Crystal record: ZnHg4SeTe4 (P1)

ZnHg4SeTe4 was built from Zn5STe4 (I-4; itself made from ZnTe by substitution) by replacing S by Se, then replacing 80% of the Zn by Hg in an ordered pattern.

Structure relaxed by r2SCAN in the program VASP. Relaxed separately: PBEsol (Quantum ESPRESSO) and the machine-learned potential PET-OMat-S+D3(BJ).

Computing times, on virtual CPUs of a shared Intel Xeon server
Method | k-points | One run
r2SCAN (VASP) | 5×5×5 | not given
r2SCAN (GPAW) | 5×5×5 | 15 min on 8 CPUs
PBEsol (Quantum ESPRESSO) | 5×5×5 | not given
MS1 (VASP) | 5×5×5 | not given
B1WC (VASP) | 3×3×3 | not given
HSE06 (VASP) | 3×3×3 | not given
PET-OMat-S+D3(BJ) | n/a | under 1 s on 1 CPU
One run is the wall time to compute the 10-atom cell from scratch, at fixed geometry with those k-points, plus any analysis of its bands, orbitals and charges, which differs between methods.

{"space_group": "P1 (No. 1)", "abc_angstrom": [6.408, 7.814, 7.836], "angles": [80.5, 65.98, 65.95], "sites": [["Se", "1a", 0.7439, 0.485, 0.4968], ["Hg", "1a", 0.8965, 0.3914, 0.7867], ["Zn", "1a", 0.7065, 0.2162, 0.4048], ["Hg", "1a", 0.4945, 0.0036, 0.0065], ["Hg", "1a", 0.3183, 0.7948, 0.5919], ["Hg", "1a", 0.0836, 0.5931, 0.2106], ["Te", "1a", 0.5565, 0.3012, 0.1191], ["Te", "1a", 0.3754, 0.1054, 0.6818], ["Te", "1a", 0.1223, 0.9136, 0.3069], ["Te", "1a", 0.9525, 0.6956, 0.895]]}

Zn has 1 Se at 2.46 and 3 Te at 2.66 to 2.67 Å.

Property | r2SCAN | PBEsol | PET-OMat-S+D3(BJ)
Formation energy (eV/atom) | −0.281 | −0.192 | −0.163
Volume per atom (Å³) | 32.73 | 31.98 | 32.41
Bulk modulus (GPa) | n/a | n/a | 42

It has no band gap in r2SCAN.

At 0 K, PET-OMat-S+D3(BJ) finds no imaginary vibration in a supercell of 80 atoms.